Crystal record: TaNbV2Se6 (R3)

This crystal was modelled from TaNbV2O6 (R3) by replacing O by Se.

We optimised the atoms and lattice with plane-wave PBEsol in VASP, keeping the symmetry. We then ran the hybrid HSE06 (VASP), r2SCAN (GPAW) and v2-sregTM (VASP) on the result.

Computing times, on virtual CPUs of a shared Intel Xeon server
Method | k-points | One run
PBEsol (VASP) | 6×6×6 | not given
r2SCAN (GPAW) | 6×6×6 | 13 min on 8 CPUs
v2-sregTM (VASP) | 6×6×6 | not given
HSE06 (VASP) | 6×6×6 | not given
PBEsol+DMFT (w2dynamics) | 8×8×8 | not given
One run is the wall time to compute the 10-atom cell from scratch, at fixed geometry with those k-points, plus any analysis of its bands, orbitals and charges, which differs between methods. HSE06 (VASP) takes its exact exchange from every second k-point along each axis. DMFT's k-points and times are for primitive cells, which can have fewer atoms, and one run covers its bands and all the iterations of its loop.

HSE06 tends to make a metal's bands too wide and its moments too large, so a GGA is often nearer to measurement. v2-sregTM is a simplified and regularised form of Tao and Mo's meta-GGA. The density of states is a broadened average over interpolated bands, and can be 20% or more from the value at the Fermi level itself. Bulk TaNbV2Se6 was computed with parallel spins. At its relaxed geometry under PBEsol, one antiparallel start ends within 15 meV per magnetic atom, so the true order is left open.

data_TaNbV2Se6
_symmetry_space_group_name_H-M 'R3'
_symmetry_Int_Tables_number 146
_cell_length_a 6.196
_cell_length_b 6.196
_cell_length_c 17.588
_cell_angle_alpha 90
_cell_angle_beta 90
_cell_angle_gamma 120
loop_
_atom_site_label
_atom_site_fract_x
_atom_site_fract_y
_atom_site_fract_z
Se1 0.3401 0.0156 0.0714
Se2 0.3181 0.3246 0.2387
V1 0 0 0.3255
V2 0 0 0.8242
Nb1 0 0 0.4854
Ta1 0 0 0.9852

Method | Formation energy (eV/atom) | Spin moment per atom (μB) | Volume per atom (Å³) | Density of states at E_F (states/eV per atom)
PBEsol | −0.677 | 0.25 | 19.49 | 0.78
HSE06 | n/a | 0.40 | n/a | 0.22
r2SCAN | n/a | 0.37 | n/a | 0.58
v2-sregTM | n/a | 0.34 | n/a | 0.69

It has no band gap in PBEsol. It has none in HSE06 either. Dynamical mean-field theory (PBEsol+DMFT in w2dynamics; U = 3.1 eV and J = 0.48 eV on Nb d; U = 5.8 eV and J = 0.64 eV on V d; a static U of 3 eV on Se p) describes the paramagnet at 600 K. Such results depend on U and J, and some true Mott insulators stay metals. The paramagnet is a bad metal, in which d electrons of V scatter too strongly to form quasiparticles, so it has no mass enhancement. It has unscreened d moments of up to 2.1 μB.